Relaxed structures: SnSb2Se2Te2

In SnSb2Se2Te2, every Sb atom was replaced by As, In or Bi. Each began in the structure of SnSb2Se2Te2, and the atoms and the lattice relaxed within its symmetry.

SnIn2Se2Te2 (R3m), relaxed in rev-vdW-DF2 (Quantum ESPRESSO):
{"group": "R3m", "cell": {"a": 4.189, "c": 39.363}, "sites": [["In", "3a", 0, 0, 0.4281], ["In", "3a", 0, 0, 0.9955], ["Se", "3a", 0, 0, 0.2924], ["Se", "3a", 0, 0, 0.8686], ["Sn", "3a", 0, 0, 0.5717], ["Te", "3a", 0, 0, 0.1341], ["Te", "3a", 0, 0, 0.7095]]}

SnAs2Se2Te2 (R3m), held on the lattice of SnSb2Se2Te2, relaxed in rev-vdW-DF2 (Quantum ESPRESSO):
{"group": "R3m", "cell": {"a": 4.241, "c": 40.14}, "sites": [["As", "3a", 0, 0, 0.0019], ["As", "3a", 0, 0, 0.5765], ["Se", "3a", 0, 0, 0.1295], ["Se", "3a", 0, 0, 0.7026], ["Sn", "3a", 0, 0, 0.4266], ["Te", "3a", 0, 0, 0.2916], ["Te", "3a", 0, 0, 0.8714]]}
